Computed properties of Au2In (I4/mmm)

Au2In was built from Cr2Al (I4/mmm) by replacing Cr by Au, then replacing Al by In.

Method
r2SCAN: meta-GGA DFT (VASP), gave the structure
PBEsol: plane-wave DFT (VASP), relaxed for itself
MACE-MPA-0: machine-learned potential, relaxed for itself
LAK: meta-GGA DFT (VASP), relaxed for itself

Computing times, on virtual CPUs of a shared AMD EPYC server
Method | k-points | One run
r2SCAN (VASP) | 11×11×11 | not given
r2SCAN (GPAW) | 11×11×11 | 2.1 min on 8 CPUs
PBEsol (VASP) | 11×11×11 | not given
LAK (VASP) | 11×11×11 | not given
MACE-MPA-0 | n/a | under 1 s on 1 CPU
One run is the wall time to compute the 3-atom cell from scratch, at fixed geometry with those k-points, plus any analysis of its bands, orbitals and charges, which differs between methods.

The Fermi velocity is from interpolated bands, which at times puts it 10 to 20% too low. The density of states is a broadened average over interpolated bands, and can be 20% or more from the value at the Fermi level itself.

Structure
The crystal is tetragonal (I4/mmm). Its primitive cell in POSCAR format:
Au2In
1.0
-3.71 0 0
0 3.71 0
1.855 -1.855 -4.2296
In Au
1 2
Direct
0 0 0
0.6668 0.6668 0.3335
0.3332 0.3332 0.6665

Properties
Property | r2SCAN | PBEsol | MACE-MPA-0 | LAK
Formation energy (eV/atom) | −0.179 | −0.157 | −0.163 | −0.170
Volume per atom (Å³) | 19.41 | 18.71 | 19.98 | 21.50
Bulk modulus (GPa) | n/a | 115 | 92 | n/a
Density of states at E_F (states/eV per atom) | 0.31 | 0.32 | n/a | 0.30
Shear modulus (GPa) | n/a | 19 | 16 | n/a
Debye temperature from elasticity (K) | n/a | 143 | 133 | n/a
Highest phonon at Γ (cm⁻¹) | 149 | 151 | 140 | n/a
Mean Fermi velocity (10⁵ m/s) | 12.0 | 11.1 | n/a | 12.9

It has no band gap in r2SCAN.

Stability
At 0 K, r2SCAN finds no imaginary vibration at the zone centre.